Relaxed structures: Mg7ZnGe4

In Mg7ZnGe4, every Ge atom was replaced by Si or Sn. Each began in the structure of Mg7ZnGe4, and the atoms and the lattice relaxed within its symmetry.

Mg7ZnGe4 (P-43m), relaxed in PBEsol+D3(BJ) (VASP):
{"group": "P-43m", "cell": {"a": 6.232}, "sites": [["Ge", "4e", 0.2535, 0.2535, 0.7465], ["Mg", "1a", 0, 0, 0], ["Mg", "3c", 0, 0.5, 0.5], ["Mg", "3d", 0, 0, 0.5], ["Zn", "1b", 0.5, 0.5, 0.5]]}

Mg7ZnGe4 (P-43m), relaxed in SCAN (VASP):
{"group": "P-43m", "cell": {"a": 6.299}, "sites": [["Ge", "4e", 0.2534, 0.2534, 0.7466], ["Mg", "1a", 0, 0, 0], ["Mg", "3c", 0, 0.5, 0.5], ["Mg", "3d", 0, 0, 0.5], ["Zn", "1b", 0.5, 0.5, 0.5]]}

Mg7ZnGe4 (P-43m), relaxed in LDA (SIESTA):
{"group": "P-43m", "cell": {"a": 6.251}, "sites": [["Ge", "4e", 0.2544, 0.2544, 0.7456], ["Mg", "1a", 0, 0, 0], ["Mg", "3c", 0, 0.5, 0.5], ["Mg", "3d", 0, 0, 0.5], ["Zn", "1b", 0.5, 0.5, 0.5]]}

Mg7ZnSi4 (P-43m), relaxed in PBEsol (our DFT code):
{"group": "P-43m", "cell": {"a": 6.262}, "sites": [["Mg", "1a", 0, 0, 0], ["Mg", "3c", 0, 0.5, 0.5], ["Mg", "3d", 0, 0, 0.5], ["Si", "4e", 0.2548, 0.2548, 0.7452], ["Zn", "1b", 0.5, 0.5, 0.5]]}

Mg7ZnSi4 (P-43m), relaxed in SCAN (VASP):
{"group": "P-43m", "cell": {"a": 6.252}, "sites": [["Mg", "1a", 0, 0, 0], ["Mg", "3c", 0, 0.5, 0.5], ["Mg", "3d", 0, 0, 0.5], ["Si", "4e", 0.2541, 0.2541, 0.7459], ["Zn", "1b", 0.5, 0.5, 0.5]]}

Mg7ZnSi4 (P-43m), relaxed in HSE06 (our DFT code):
{"group": "P-43m", "cell": {"a": 6.284}, "sites": [["Mg", "1a", 0, 0, 0], ["Mg", "3c", 0, 0.5, 0.5], ["Mg", "3d", 0, 0, 0.5], ["Si", "4e", 0.2536, 0.2536, 0.7464], ["Zn", "1b", 0.5, 0.5, 0.5]]}

Mg7ZnSn4 (P-43m), relaxed in PBEsol (our DFT code):
{"group": "P-43m", "cell": {"a": 6.694}, "sites": [["Mg", "1a", 0, 0, 0], ["Mg", "3c", 0, 0.5, 0.5], ["Mg", "3d", 0, 0, 0.5], ["Sn", "4e", 0.2546, 0.2546, 0.7454], ["Zn", "1b", 0.5, 0.5, 0.5]]}

Mg7ZnSn4 (P-43m), relaxed in PBEsol+D3(BJ) (VASP):
{"group": "P-43m", "cell": {"a": 6.615}, "sites": [["Mg", "1a", 0, 0, 0], ["Mg", "3c", 0, 0.5, 0.5], ["Mg", "3d", 0, 0, 0.5], ["Sn", "4e", 0.2546, 0.2546, 0.7454], ["Zn", "1b", 0.5, 0.5, 0.5]]}

Mg7ZnSn4 (P-43m), relaxed in SCAN (VASP):
{"group": "P-43m", "cell": {"a": 6.703}, "sites": [["Mg", "1a", 0, 0, 0], ["Mg", "3c", 0, 0.5, 0.5], ["Mg", "3d", 0, 0, 0.5], ["Sn", "4e", 0.2547, 0.2547, 0.7453], ["Zn", "1b", 0.5, 0.5, 0.5]]}

Mg7ZnSn4 (P-43m), relaxed in HSE06 (our DFT code):
{"group": "P-43m", "cell": {"a": 6.726}, "sites": [["Mg", "1a", 0, 0, 0], ["Mg", "3c", 0, 0.5, 0.5], ["Mg", "3d", 0, 0, 0.5], ["Sn", "4e", 0.2535, 0.2535, 0.7465], ["Zn", "1b", 0.5, 0.5, 0.5]]}

Mg7ZnSn4 (P-43m), relaxed in LDA (SIESTA):
{"group": "P-43m", "cell": {"a": 6.622}, "sites": [["Mg", "1a", 0, 0, 0], ["Mg", "3c", 0, 0.5, 0.5], ["Mg", "3d", 0, 0, 0.5], ["Sn", "4e", 0.2552, 0.2552, 0.7448], ["Zn", "1b", 0.5, 0.5, 0.5]]}

Mg7ZnSn4 (P-43m), held on the lattice of Mg7ZnGe4, relaxed in r2SCAN (our DFT code):
{"group": "P-43m", "cell": {"a": 6.314}, "sites": [["Mg", "1a", 0, 0, 0], ["Mg", "3c", 0, 0.5, 0.5], ["Mg", "3d", 0, 0, 0.5], ["Sn", "4e", 0.2534, 0.2534, 0.7466], ["Zn", "1b", 0.5, 0.5, 0.5]]}

Mg7ZnSn4 (P-43m), held on the lattice of Mg7ZnGe4, relaxed in PBEsol (our DFT code):
{"group": "P-43m", "cell": {"a": 6.309}, "sites": [["Mg", "1a", 0, 0, 0], ["Mg", "3c", 0, 0.5, 0.5], ["Mg", "3d", 0, 0, 0.5], ["Sn", "4e", 0.2539, 0.2539, 0.7461], ["Zn", "1b", 0.5, 0.5, 0.5]]}

Mg7ZnSn4 (P-43m), held on the lattice of Mg7ZnGe4, relaxed in SCAN (VASP):
{"group": "P-43m", "cell": {"a": 6.299}, "sites": [["Mg", "1a", 0, 0, 0], ["Mg", "3c", 0, 0.5, 0.5], ["Mg", "3d", 0, 0, 0.5], ["Sn", "4e", 0.254, 0.254, 0.746], ["Zn", "1b", 0.5, 0.5, 0.5]]}

Mg7ZnSn4 (P-43m), held on the lattice of Mg7ZnGe4, relaxed in HSE06 (our DFT code):
{"group": "P-43m", "cell": {"a": 6.335}, "sites": [["Mg", "1a", 0, 0, 0], ["Mg", "3c", 0, 0.5, 0.5], ["Mg", "3d", 0, 0, 0.5], ["Sn", "4e", 0.2531, 0.2531, 0.7469], ["Zn", "1b", 0.5, 0.5, 0.5]]}
